Relaxed structures: Mg2NiCu

In Mg2NiCu, every Cu atom was replaced by Pd, Ir or Au. Each began in the structure of Mg2NiCu, and the atoms and the lattice relaxed within its symmetry.

Mg2NiCu (Fm-3m), relaxed in revTPSS (VASP):
{"group": "Fm-3m", "cell": {"a": 6.119}, "sites": [["Cu", "4b", 0, 0, 0.5], ["Mg", "8c", 0.25, 0.25, 0.25], ["Ni", "4a", 0, 0, 0]]}

Mg2NiCu (Fm-3m), relaxed in SCAN+rVV10 (VASP):
{"group": "Fm-3m", "cell": {"a": 6.078}, "sites": [["Cu", "4b", 0, 0, 0.5], ["Mg", "8c", 0.25, 0.25, 0.25], ["Ni", "4a", 0, 0, 0]]}

Mg2NiCu (Fm-3m), relaxed in vdW-DF2 (SIESTA):
{"group": "Fm-3m", "cell": {"a": 6.278}, "sites": [["Cu", "4b", 0, 0, 0.5], ["Mg", "8c", 0.25, 0.25, 0.25], ["Ni", "4a", 0, 0, 0]]}

Mg2NiPd (Fm-3m), relaxed in PBEsol (VASP):
{"group": "Fm-3m", "cell": {"a": 6.167}, "sites": [["Mg", "8c", 0.25, 0.25, 0.25], ["Ni", "4a", 0, 0, 0], ["Pd", "4b", 0, 0, 0.5]]}

Mg2NiPd (Fm-3m), relaxed in LDA (ABINIT):
{"group": "Fm-3m", "cell": {"a": 6.083}, "sites": [["Mg", "8c", 0.25, 0.25, 0.25], ["Ni", "4a", 0, 0, 0], ["Pd", "4b", 0, 0, 0.5]]}

Mg2NiPd (Fm-3m), relaxed in revTPSS (VASP):
{"group": "Fm-3m", "cell": {"a": 6.174}, "sites": [["Mg", "8c", 0.25, 0.25, 0.25], ["Ni", "4a", 0, 0, 0], ["Pd", "4b", 0, 0, 0.5]]}

Mg2NiPd (Fm-3m), relaxed in SCAN+rVV10 (VASP):
{"group": "Fm-3m", "cell": {"a": 6.119}, "sites": [["Mg", "8c", 0.25, 0.25, 0.25], ["Ni", "4a", 0, 0, 0], ["Pd", "4b", 0, 0, 0.5]]}

Mg2NiPd (Fm-3m), relaxed in vdW-DF2 (SIESTA):
{"group": "Fm-3m", "cell": {"a": 6.367}, "sites": [["Mg", "8c", 0.25, 0.25, 0.25], ["Ni", "4a", 0, 0, 0], ["Pd", "4b", 0, 0, 0.5]]}

Mg2NiIr (Fm-3m), relaxed in r2SCAN (VASP):
{"group": "Fm-3m", "cell": {"a": 6.102}, "sites": [["Ir", "4b", 0, 0, 0.5], ["Mg", "8c", 0.25, 0.25, 0.25], ["Ni", "4a", 0, 0, 0]]}

Mg2NiIr (Fm-3m), relaxed in PBEsol (VASP):
{"group": "Fm-3m", "cell": {"a": 6.098}, "sites": [["Ir", "4b", 0, 0, 0.5], ["Mg", "8c", 0.25, 0.25, 0.25], ["Ni", "4a", 0, 0, 0]]}

Mg2NiIr (Fm-3m), relaxed in LDA (ABINIT):
{"group": "Fm-3m", "cell": {"a": 6.025}, "sites": [["Ir", "4b", 0, 0, 0.5], ["Mg", "8c", 0.25, 0.25, 0.25], ["Ni", "4a", 0, 0, 0]]}

Mg2NiIr (Fm-3m), relaxed in revTPSS (VASP):
{"group": "Fm-3m", "cell": {"a": 6.1}, "sites": [["Ir", "4b", 0, 0, 0.5], ["Mg", "8c", 0.25, 0.25, 0.25], ["Ni", "4a", 0, 0, 0]]}

Mg2NiIr (Fm-3m), relaxed in SCAN+rVV10 (VASP):
{"group": "Fm-3m", "cell": {"a": 6.041}, "sites": [["Ir", "4b", 0, 0, 0.5], ["Mg", "8c", 0.25, 0.25, 0.25], ["Ni", "4a", 0, 0, 0]]}

Mg2NiIr (Fm-3m), relaxed in vdW-DF2 (SIESTA):
{"group": "Fm-3m", "cell": {"a": 6.275}, "sites": [["Ir", "4b", 0, 0, 0.5], ["Mg", "8c", 0.25, 0.25, 0.25], ["Ni", "4a", 0, 0, 0]]}

Mg2NiAu (Fm-3m), relaxed in PBEsol (VASP):
{"group": "Fm-3m", "cell": {"a": 6.275}, "sites": [["Au", "4b", 0, 0, 0.5], ["Mg", "8c", 0.25, 0.25, 0.25], ["Ni", "4a", 0, 0, 0]]}

Mg2NiAu (Fm-3m), relaxed in LDA (ABINIT):
{"group": "Fm-3m", "cell": {"a": 6.197}, "sites": [["Au", "4b", 0, 0, 0.5], ["Mg", "8c", 0.25, 0.25, 0.25], ["Ni", "4a", 0, 0, 0]]}

Mg2NiAu (Fm-3m), relaxed in revTPSS (VASP):
{"group": "Fm-3m", "cell": {"a": 6.285}, "sites": [["Au", "4b", 0, 0, 0.5], ["Mg", "8c", 0.25, 0.25, 0.25], ["Ni", "4a", 0, 0, 0]]}

Mg2NiAu (Fm-3m), relaxed in SCAN+rVV10 (VASP):
{"group": "Fm-3m", "cell": {"a": 6.203}, "sites": [["Au", "4b", 0, 0, 0.5], ["Mg", "8c", 0.25, 0.25, 0.25], ["Ni", "4a", 0, 0, 0]]}

Mg2NiAu (Fm-3m), relaxed in vdW-DF2 (SIESTA):
{"group": "Fm-3m", "cell": {"a": 6.468}, "sites": [["Au", "4b", 0, 0, 0.5], ["Mg", "8c", 0.25, 0.25, 0.25], ["Ni", "4a", 0, 0, 0]]}

Mg2NiAu (Fm-3m), held on the lattice of Mg2NiCu, spin-polarized, relaxed in r2SCAN (VASP):
{"group": "Fm-3m", "cell": {"a": 6.128}, "sites": [["Au", "4b", 0, 0, 0.5], ["Mg", "8c", 0.25, 0.25, 0.25], ["Ni", "4a", 0, 0, 0]]}

Mg2NiAu (Fm-3m), held on the lattice of Mg2NiCu, spin-polarized, relaxed in PBEsol (VASP):
{"group": "Fm-3m", "cell": {"a": 6.123}, "sites": [["Au", "4b", 0, 0, 0.5], ["Mg", "8c", 0.25, 0.25, 0.25], ["Ni", "4a", 0, 0, 0]]}

Mg2NiAu (Fm-3m), held on the lattice of Mg2NiCu, spin-polarized, relaxed in LDA (ABINIT):
{"group": "Fm-3m", "cell": {"a": 6.029}, "sites": [["Au", "4b", 0, 0, 0.5], ["Mg", "8c", 0.25, 0.25, 0.25], ["Ni", "4a", 0, 0, 0]]}

Mg2NiAu (Fm-3m), held on the lattice of Mg2NiCu, spin-polarized, relaxed in revTPSS (VASP):
{"group": "Fm-3m", "cell": {"a": 6.118}, "sites": [["Au", "4b", 0, 0, 0.5], ["Mg", "8c", 0.25, 0.25, 0.25], ["Ni", "4a", 0, 0, 0]]}

Mg2NiAu (Fm-3m), held on the lattice of Mg2NiCu, spin-polarized, relaxed in SCAN+rVV10 (VASP):
{"group": "Fm-3m", "cell": {"a": 6.078}, "sites": [["Au", "4b", 0, 0, 0.5], ["Mg", "8c", 0.25, 0.25, 0.25], ["Ni", "4a", 0, 0, 0]]}

Mg2NiAu (Fm-3m), held on the lattice of Mg2NiCu, spin-polarized, relaxed in vdW-DF2 (SIESTA):
{"group": "Fm-3m", "cell": {"a": 6.279}, "sites": [["Au", "4b", 0, 0, 0.5], ["Mg", "8c", 0.25, 0.25, 0.25], ["Ni", "4a", 0, 0, 0]]}
